Relaxed structures: Ni3Ga4

Films of Ni3Ga4 were cut with (001) or (110) faces. Each has the bulk's composition, and bare surfaces. The in-plane lattice was held at the bulk's, and all atoms relaxed.

The (110) surface of Ni3Ga4 (C2/m), 10.9 Å film, relaxed in PBE (VASP):
21
Lattice="4.8324 -0.0001 0 -1.6332 5.8935 0 0 0 23.3471" pbc="T T F"
Ga 2.519 0.998 7.276
Ni 1.213 3.212 7.302
Ga 3.622 3.322 7.314
Ni 0.072 1.234 7.97
Ni 2.206 4.987 8.602
Ga -0.234 5.196 8.82
Ga 1.318 2.673 9.631
Ga 3.669 1.038 10.115
Ni 0.923 4.725 10.9
Ga 3.312 4.288 11.116
Ni 0 2.511 11.674
Ga 1.521 0.733 12.231
Ni 3.909 0.297 12.447
Ga 1.164 3.983 13.232
Ga 3.514 2.348 13.716
Ga -1.399 5.719 14.527
Ni 2.626 0.034 14.745
Ni -0.072 3.788 15.377
Ga 1.211 1.7 16.033
Ni 3.619 1.81 16.046
Ga 2.313 4.024 16.071
